Relaxed structures: TiRh4Al5

One point defect at a time was put into TiRh4Al5: Al vacancy (site 2 of 3); Al vacancy (site 3 of 3); Ti vacancy. The perfect cell has 40 atoms. Its lattice was held, and the atoms relaxed.

A neutral Al vacancy (site 2 of 3) in TiRh4Al5 (P4/mmm), 40-atom cell, relaxed in r2SCAN:
{"group": "I4mm", "cell": {"a": 5.914, "c": 31.561}, "sites": [["Al", "2a", 0, 0, 0.0958], ["Al", "2a", 0, 0, 0.1926], ["Al", "2a", 0, 0, 0.4028], ["Al", "2a", 0, 0, 0.4994], ["Al", "2a", 0, 0, 0.5961], ["Al", "2a", 0, 0, 0.6906], ["Al", "2a", 0, 0, 0.8113], ["Al", "2a", 0, 0, 0.902], ["Al", "2a", 0, 0, 0.9995], ["Al", "4b", 0, 0.5, 0.0959], ["Al", "4b", 0, 0.5, 0.1913], ["Al", "4b", 0, 0.5, 0.3114], ["Al", "4b", 0, 0.5, 0.4036], ["Al", "4b", 0, 0.5, 0.4996], ["Rh", "8c", 0.2484, 0.2484, 0.3565], ["Rh", "8c", 0.2491, 0.2491, 0.1429], ["Rh", "8c", 0.2498, 0.2498, 0.9522], ["Rh", "8c", 0.2499, 0.2499, 0.5474], ["Ti", "8c", 0.244, 0.244, 0.7503]]}

A neutral Al vacancy (site 2 of 3) in TiRh4Al5 (P4/mmm), 40-atom cell, relaxed in PBEsol:
{"group": "I4mm", "cell": {"a": 5.899, "c": 31.465}, "sites": [["Al", "2a", 0, 0, 0.096], ["Al", "2a", 0, 0, 0.1928], ["Al", "2a", 0, 0, 0.4025], ["Al", "2a", 0, 0, 0.4993], ["Al", "2a", 0, 0, 0.5962], ["Al", "2a", 0, 0, 0.6911], ["Al", "2a", 0, 0, 0.8108], ["Al", "2a", 0, 0, 0.9018], ["Al", "2a", 0, 0, 0.9994], ["Al", "4b", 0, 0.5, 0.0961], ["Al", "4b", 0, 0.5, 0.1917], ["Al", "4b", 0, 0.5, 0.3108], ["Al", "4b", 0, 0.5, 0.4034], ["Al", "4b", 0, 0.5, 0.4995], ["Rh", "8c", 0.2483, 0.2483, 0.3562], ["Rh", "8c", 0.2492, 0.2492, 0.1432], ["Rh", "8c", 0.2498, 0.2498, 0.952], ["Rh", "8c", 0.25, 0.25, 0.5475], ["Ti", "8c", 0.2446, 0.2446, 0.7505]]}

A neutral Al vacancy (site 3 of 3) in TiRh4Al5 (P4/mmm), 40-atom cell, relaxed in r2SCAN:
{"group": "I4mm", "cell": {"a": 5.914, "c": 31.561}, "sites": [["Al", "2a", 0, 0, 0.0948], ["Al", "2a", 0, 0, 0.1906], ["Al", "2a", 0, 0, 0.3123], ["Al", "2a", 0, 0, 0.4978], ["Al", "2a", 0, 0, 0.5946], ["Al", "2a", 0, 0, 0.6904], ["Al", "2a", 0, 0, 0.8135], ["Al", "2a", 0, 0, 0.9048], ["Al", "2a", 0, 0, 0.9969], ["Al", "4b", 0, 0.5, 0.0948], ["Al", "4b", 0, 0.5, 0.1905], ["Al", "4b", 0, 0.5, 0.3119], ["Al", "4b", 0, 0.5, 0.4049], ["Al", "4b", 0, 0.5, 0.4984], ["Rh", "8c", 0.2482, 0.2482, 0.3578], ["Rh", "8c", 0.2486, 0.2486, 0.452], ["Rh", "8c", 0.2498, 0.2498, 0.0471], ["Rh", "8c", 0.2499, 0.2499, 0.1425], ["Ti", "8c", 0.2493, 0.2493, 0.7504]]}

A neutral Al vacancy (site 3 of 3) in TiRh4Al5 (P4/mmm), 40-atom cell, relaxed in PBEsol:
{"group": "I4mm", "cell": {"a": 5.899, "c": 31.465}, "sites": [["Al", "2a", 0, 0, 0.0949], ["Al", "2a", 0, 0, 0.191], ["Al", "2a", 0, 0, 0.312], ["Al", "2a", 0, 0, 0.4977], ["Al", "2a", 0, 0, 0.5948], ["Al", "2a", 0, 0, 0.6908], ["Al", "2a", 0, 0, 0.8131], ["Al", "2a", 0, 0, 0.9046], ["Al", "2a", 0, 0, 0.9969], ["Al", "4b", 0, 0.5, 0.095], ["Al", "4b", 0, 0.5, 0.1909], ["Al", "4b", 0, 0.5, 0.3115], ["Al", "4b", 0, 0.5, 0.4047], ["Al", "4b", 0, 0.5, 0.4984], ["Rh", "8c", 0.2479, 0.2479, 0.3577], ["Rh", "8c", 0.2484, 0.2484, 0.4518], ["Rh", "8c", 0.2497, 0.2497, 0.0471], ["Rh", "8c", 0.25, 0.25, 0.1427], ["Ti", "8c", 0.2493, 0.2493, 0.7505]]}

A neutral Ti vacancy in TiRh4Al5 (P4/mmm), 40-atom cell, relaxed in r2SCAN:
{"group": "I4/mmm", "cell": {"a": 5.914, "c": 31.561}, "sites": [["Al", "8f", 0.25, 0.25, 0.25], ["Al", "16m", 0.2468, 0.2468, 0.0585], ["Al", "16m", 0.2499, 0.2499, 0.3462], ["Rh", "4e", 0, 0, 0.1076], ["Rh", "4e", 0, 0, 0.203], ["Rh", "4e", 0, 0, 0.298], ["Rh", "4e", 0, 0, 0.3933], ["Rh", "8g", 0, 0.5, 0.1064], ["Rh", "8g", 0, 0.5, 0.2022], ["Ti", "2b", 0, 0, 0.5], ["Ti", "4c", 0, 0.5, 0]]}

A neutral Ti vacancy in TiRh4Al5 (P4/mmm), 40-atom cell, relaxed in PBEsol:
{"group": "I4/mmm", "cell": {"a": 5.899, "c": 31.465}, "sites": [["Al", "8f", 0.25, 0.25, 0.25], ["Al", "16m", 0.2463, 0.2463, 0.0579], ["Al", "16m", 0.2497, 0.2497, 0.3464], ["Rh", "4e", 0, 0, 0.1075], ["Rh", "4e", 0, 0, 0.2029], ["Rh", "4e", 0, 0, 0.298], ["Rh", "4e", 0, 0, 0.3937], ["Rh", "8g", 0, 0.5, 0.1059], ["Rh", "8g", 0, 0.5, 0.202], ["Ti", "2b", 0, 0, 0.5], ["Ti", "4c", 0, 0.5, 0]]}
